MgLa2HfO6 (R-3)

This crystal was derived from MgLa2GeO6 (R3) by replacing Ge by Hf.

Method
Structure relaxed by r2SCAN in our DFT code. Also run on that structure: the hybrid HSE06 (our DFT code). Relaxed separately: PBEsol (VASP).

Computing times, on virtual CPUs of a shared AMD EPYC server
Method | k-points | One run
r2SCAN (our DFT code) | 6×6×6 | 41 s on 1 CPU
PBEsol (VASP) | 6×6×6 | not given
r2SCAN+D3(BJ) (our DFT code) | 6×6×6 | 23 s on 1 CPU
DD-r2SCANH (our DFT code) | 4×4×4 | 47 s on 2 CPUs
HSE06 (our DFT code) | 3×3×3 | 33 s on 1 CPU
HSE06+BSE (VASP) | 5×5×5 | not given
One run is the wall time to compute the 10-atom cell from scratch, at fixed geometry with those k-points, plus any analysis of its bands, orbitals and charges, which differs between methods. One run of DD-r2SCANH (our DFT code) leaves out the run for its permittivity. Semilocal runs correct the energies, forces and stresses of HSE06 (our DFT code) for a coarse k-mesh, and a single run's time leaves them out. The time of a method with +BSE in its name includes its semilocal bands and screening, but not the run whose gap it borrows.

A machine-learned potential finds that this structure, once disturbed, distorts and gains at least 7 meV per atom. The HSE06 k-mesh is coarse, which can put its gap about 0.05 eV off.

Structure
The crystal is trigonal (R-3). Its primitive cell in POSCAR format:
MgLa2HfO6
1.0
2.866 1.6547 4.5935
-2.866 1.6547 4.5935
0 -3.3093 4.5935
O Mg Hf La
6 1 1 2
Direct
0.4983 0.911 0.083
0.083 0.4983 0.911
0.911 0.083 0.4983
0.4122 0.9969 0.5842
0.5842 0.4122 0.9969
0.9969 0.5842 0.4122
0.2476 0.2476 0.2476
0.7476 0.7476 0.7476
0.9995 0.9995 0.9995
0.4957 0.4957 0.4957

Properties
Band gap (eV): r2SCAN gives 4.85, HSE06 gives 6.28, PBEsol gives 4.41
Formation energy (eV/atom): r2SCAN gives −3.617, PBEsol gives −3.461
Volume per atom (Å³): r2SCAN gives 13.07, PBEsol gives 12.82
Harmonic-mean electron mass (m_e): r2SCAN gives 2.556, HSE06 gives 1.523, PBEsol gives 2.186
Harmonic-mean hole mass (m_e): r2SCAN gives 1.10, HSE06 gives 1.03, PBEsol gives 1.07

In r2SCAN the gap is indirect; the valence edge is mainly O p; the conduction edge is mainly La f and La d. In our DFT code, PBEsol gives a harmonic-mean electron mass of 2.400 m_e (while in VASP it gives 2.186 m_e).

Stability
At 0 K, r2SCAN finds it unstable, with imaginary vibration at the zone centre (down to 43i cm⁻¹).